Relaxed structures: Ir

The outermost plane of Ir on both faces of a (111) film of Ir was replaced by Ru, Rh or Pd. The film has 5 atoms in its cell. They relaxed, at the in-plane lattice that an earlier step gave it.

A (111) film of Ir, about 11 Å thick, relaxed in PBEsol (Quantum ESPRESSO):
5
Lattice="2.707 0 0 -1.3535 2.3444 0 0 0 21.8526" pbc="T T F"
Ir 0 1.563 6.553
Ir 1.354 0.781 8.718
Ir 0 0 10.926
Ir 0 1.563 13.135
Ir 1.354 0.781 15.3

A (111) film of Ir, about 11 Å thick, with Ru for the outermost Ir, relaxed in PBEsol (Quantum ESPRESSO):
5
Lattice="2.707 0 0 -1.3535 2.3444 0 0 0 21.7444" pbc="T T F"
Ru 0 1.563 6.533
Ir 1.354 0.781 8.63
Ir 0 0 10.872
Ir 0 1.563 13.114
Ru 1.354 0.781 15.211

A (111) film of Ir, about 11 Å thick, with Rh for the outermost Ir, relaxed in PBEsol (Quantum ESPRESSO):
5
Lattice="2.707 0 0 -1.3535 2.3444 0 0 0 21.7444" pbc="T T F"
Rh 0 1.563 6.518
Ir 1.354 0.781 8.67
Ir 0 0 10.872
Ir 0 1.563 13.074
Rh 1.354 0.781 15.226

A (111) film of Ir, about 11 Å thick, with Pd for the outermost Ir, relaxed in PBEsol (Quantum ESPRESSO):
5
Lattice="2.707 0 0 -1.3535 2.3444 0 0 0 21.7444" pbc="T T F"
Pd 0 1.563 6.459
Ir 1.354 0.781 8.712
Ir 0 0 10.872
Ir 0 1.563 13.033
Pd 1.354 0.781 15.285
